Relaxed structures: ZnSe

In ZnSe, one Zn atom in 18 was replaced by B or Ag. All runs used one cell of 36 atoms, in which the atoms and the lattice relaxed.

B substituting for Zn in ZnSe (P63mc), 1 in 18, relaxed in r2SCAN:
{"group": "R3m", "cell": {"a": 11.965, "c": 19.513}, "sites": [["B", "3a", 0, 0, 0.557], ["Se", "3a", 0, 0, 0.0152], ["Se", "3a", 0, 0, 0.3484], ["Se", "3a", 0, 0, 0.6675], ["Se", "9b", 0.1979, 0.0989, 0.5216], ["Se", "9b", 0.2208, 0.1104, 0.846], ["Se", "9b", 0.2219, 0.4438, 0.8497], ["Se", "18c", 0.0002, 0.3354, 0.6832], ["Zn", "3a", 0, 0, 0.2232], ["Zn", "3a", 0, 0, 0.8904], ["Zn", "9b", 0.2181, 0.109, 0.3935], ["Zn", "9b", 0.2214, 0.1107, 0.7197], ["Zn", "9b", 0.2215, 0.1107, 0.058], ["Zn", "18c", 0.0015, 0.3316, 0.5573]]}

B substituting for Zn in ZnSe (P63mc), 1 in 18, relaxed in PBEsol:
{"group": "R3m", "cell": {"a": 11.898, "c": 19.379}, "sites": [["B", "3a", 0, 0, 0.5571], ["Se", "3a", 0, 0, 0.0154], ["Se", "3a", 0, 0, 0.3482], ["Se", "3a", 0, 0, 0.667], ["Se", "9b", 0.1968, 0.0984, 0.522], ["Se", "9b", 0.2205, 0.1103, 0.8458], ["Se", "9b", 0.2218, 0.4436, 0.85], ["Se", "18c", 0.0003, 0.3357, 0.6832], ["Zn", "3a", 0, 0, 0.2228], ["Zn", "3a", 0, 0, 0.8905], ["Zn", "9b", 0.2177, 0.1089, 0.3937], ["Zn", "9b", 0.2215, 0.1107, 0.7192], ["Zn", "9b", 0.2215, 0.1108, 0.0581], ["Zn", "18c", 0.0018, 0.3369, 0.2239]]}

B substituting for Zn in ZnSe (P63mc), 1 in 18, relaxed in r2SCAN+rVV10:
{"group": "R3m", "cell": {"a": 11.906, "c": 19.437}, "sites": [["B", "3a", 0, 0, 0.5569], ["Se", "3a", 0, 0, 0.0152], ["Se", "3a", 0, 0, 0.3484], ["Se", "3a", 0, 0, 0.6674], ["Se", "9b", 0.1981, 0.0991, 0.5216], ["Se", "9b", 0.2208, 0.1104, 0.8459], ["Se", "9b", 0.2219, 0.4437, 0.8497], ["Se", "18c", 0.0001, 0.3354, 0.6831], ["Zn", "3a", 0, 0, 0.2233], ["Zn", "3a", 0, 0, 0.8905], ["Zn", "9b", 0.2182, 0.1091, 0.3937], ["Zn", "9b", 0.2211, 0.1105, 0.7197], ["Zn", "9b", 0.2216, 0.1108, 0.058], ["Zn", "18c", 0.0014, 0.3315, 0.5573]]}

Ag substituting for Zn in ZnSe (P63mc), 1 in 18, spin-polarized, relaxed in r2SCAN:
{"group": "R3m", "cell": {"a": 12.019, "c": 19.791}, "sites": [["Ag", "3a", 0, 0, 0.5588], ["Se", "3a", 0, 0, 0.0155], ["Se", "3a", 0, 0, 0.3488], ["Se", "3a", 0, 0, 0.689], ["Se", "9b", 0.2172, 0.4345, 0.1789], ["Se", "9b", 0.2216, 0.4432, 0.517], ["Se", "9b", 0.2221, 0.1111, 0.1817], ["Se", "18c", 0.0014, 0.3345, 0.3482], ["Zn", "3a", 0, 0, 0.2242], ["Zn", "3a", 0, 0, 0.8908], ["Zn", "9b", 0.2211, 0.4423, 0.0561], ["Zn", "9b", 0.2219, 0.111, 0.7261], ["Zn", "9b", 0.222, 0.4439, 0.7237], ["Zn", "18c", 0.0005, 0.3348, 0.8906]]}

Ag substituting for Zn in ZnSe (P63mc), 1 in 18, spin-polarized, relaxed in PBEsol:
{"group": "R3m", "cell": {"a": 11.946, "c": 19.664}, "sites": [["Ag", "3a", 0, 0, 0.5587], ["Se", "3a", 0, 0, 0.0154], ["Se", "3a", 0, 0, 0.3489], ["Se", "3a", 0, 0, 0.6881], ["Se", "9b", 0.218, 0.4361, 0.1792], ["Se", "9b", 0.2216, 0.4432, 0.517], ["Se", "9b", 0.2221, 0.111, 0.1817], ["Se", "18c", 0.0014, 0.3345, 0.3482], ["Zn", "3a", 0, 0, 0.2243], ["Zn", "3a", 0, 0, 0.8907], ["Zn", "9b", 0.2211, 0.4423, 0.0563], ["Zn", "9b", 0.2218, 0.1109, 0.726], ["Zn", "9b", 0.222, 0.4439, 0.7237], ["Zn", "18c", 0.0005, 0.335, 0.8905]]}

Ag substituting for Zn in ZnSe (P63mc), 1 in 18, spin-polarized, relaxed in r2SCAN+rVV10:
{"group": "R3m", "cell": {"a": 11.959, "c": 19.712}, "sites": [["Ag", "3a", 0, 0, 0.5591], ["Se", "3a", 0, 0, 0.0155], ["Se", "3a", 0, 0, 0.3487], ["Se", "3a", 0, 0, 0.689], ["Se", "9b", 0.2174, 0.4348, 0.1788], ["Se", "9b", 0.2216, 0.4431, 0.517], ["Se", "9b", 0.2222, 0.1111, 0.1817], ["Se", "18c", 0.0014, 0.3346, 0.3481], ["Zn", "3a", 0, 0, 0.2242], ["Zn", "3a", 0, 0, 0.8908], ["Zn", "9b", 0.2212, 0.4424, 0.0561], ["Zn", "9b", 0.222, 0.4439, 0.7238], ["Zn", "9b", 0.2221, 0.111, 0.7262], ["Zn", "18c", 0.0004, 0.3348, 0.8906]]}
